Relaxed structures: La6In2Sb

Films of La6In2Sb with (10-10) faces were cut to different thicknesses. Each has the bulk's composition, and bare surfaces. Indices refer to the conventional cell of the ordered crystal (P-62m). The in-plane lattice was held at the bulk's, and all atoms relaxed.

La6In2Sb (P-62m), relaxed in PBEsol:
{"group": "P-62m", "cell": {"a": 8.709, "c": 4.379}, "sites": [["In", "2c", "1/3", "2/3", 0], ["La", "3f", 0, 0.2738, 0], ["La", "3g", 0, 0.602, 0.5], ["Sb", "1b", 0, 0, 0.5]]}

The (10-10) surface of La6In2Sb (P-62m), 7.5 Å film, relaxed in r2SCAN:
9
Lattice="8.8002 0 0 0 4.5496 0 0 0 19.0028" pbc="T T F"
La 6.388 2.275 6.707
In 8.722 0 6.963
La 3.146 0 7.496
La 6.782 0 9.501
La 0.803 2.275 9.501
Sb 4.305 2.275 9.501
La 3.146 0 11.506
In 8.722 0 12.04
La 6.388 2.275 12.296

The (10-10) surface of La6In2Sb (P-62m), 7.5 Å film, relaxed in PBEsol:
9
Lattice="8.7086 0 0 0 4.3785 0 0 0 19.0028" pbc="T T F"
La 6.238 2.189 6.768
In 8.646 0 6.976
La 3.136 0 7.475
La 6.716 0 9.501
La 0.854 2.189 9.501
Sb 4.286 2.189 9.501
La 3.136 0 11.527
In 8.646 0 12.027
La 6.238 2.189 12.235

The (10-10) surface of La6In2Sb (P-62m), 15.1 Å film, relaxed in r2SCAN:
18
Lattice="8.8002 0 0 0 4.5496 0 0 0 26.5439" pbc="T T F"
La 6.67 2.275 6.796
La 3.353 0 7.103
In 0.151 0 7.31
Sb 4.268 2.275 9.227
La 0.775 2.275 9.649
La 6.707 0 9.725
La 2.98 0 11.291
In 8.674 0 12.278
La 6.022 2.275 12.528
La 1.622 2.275 14.016
In 4.274 0 14.266
La 7.38 0 15.253
La 2.307 0 16.819
La 5.175 2.275 16.895
Sb 8.668 2.275 17.317
In 4.551 0 19.234
La 7.753 0 19.441
La 2.27 2.275 19.748

The (10-10) surface of La6In2Sb (P-62m), 15.1 Å film, relaxed in PBEsol:
18
Lattice="8.7086 0 0 0 4.3785 0 0 0 26.5439" pbc="T T F"
La 6.351 2.189 6.764
La 3.221 0 7.225
In 8.707 0 7.201
Sb 4.275 2.189 9.313
La 0.862 2.189 9.589
La 6.682 0 9.72
La 3.076 0 11.394
In 8.684 0 12.187
La 6.038 2.189 12.499
La 1.684 2.189 14.045
In 4.33 0 14.357
La 7.43 0 15.15
La 2.328 0 16.823
La 5.217 2.189 16.955
Sb 8.63 2.189 17.231
In 4.353 0 19.342
La 7.575 0 19.318
La 1.997 2.189 19.78

The (10-10) surface of La6In2Sb (P-62m), 22.6 Å film, relaxed in r2SCAN:
27
Lattice="8.8002 0 0 0 4.5496 0 0 0 34.0849" pbc="T T F"
La 6.657 2.275 6.691
La 3.366 0 7.065
In 0.149 0 7.185
Sb 4.31 2.275 9.189
La 6.748 0 9.618
La 0.825 2.275 9.553
La 3.123 0 11.329
In 8.764 0 12.12
La 6.091 2.275 12.524
La 1.71 2.275 13.989
In 4.287 0 14.42
La 7.458 0 15.032
La 2.38 0 17.042
La 5.089 2.275 17.042
Sb 8.763 2.275 17.042
La 7.458 0 19.053
In 4.287 0 19.665
La 1.71 2.275 20.096
La 6.091 2.275 21.561
In 8.764 0 21.965
La 3.123 0 22.756
La 6.748 0 24.467
La 0.825 2.275 24.532
Sb 4.31 2.275 24.896
In 0.149 0 26.9
La 3.366 0 27.02
La 6.657 2.275 27.394

The (10-10) surface of La6In2Sb (P-62m), 22.6 Å film, relaxed in PBEsol:
27
Lattice="8.7086 0 0 0 4.3785 0 0 0 34.0849" pbc="T T F"
La 6.271 2.189 6.692
In 8.643 0 7.144
La 3.183 0 7.242
Sb 4.289 2.189 9.307
La 0.882 2.189 9.539
La 6.681 0 9.686
La 3.179 0 11.438
In 0.046 0 12.093
La 6.093 2.189 12.534
La 1.726 2.189 14.059
In 4.325 0 14.479
La 7.477 0 15.01
La 2.405 0 17.042
Sb 0.009 2.189 17.042
La 5.205 2.189 17.042
La 7.477 0 19.075
In 4.325 0 19.606
La 1.726 2.189 20.026
La 6.093 2.189 21.551
In 0.046 0 21.992
La 3.179 0 22.647
La 6.681 0 24.399
La 0.882 2.189 24.546
Sb 4.289 2.189 24.778
La 3.183 0 26.843
In 8.643 0 26.941
La 6.271 2.189 27.393
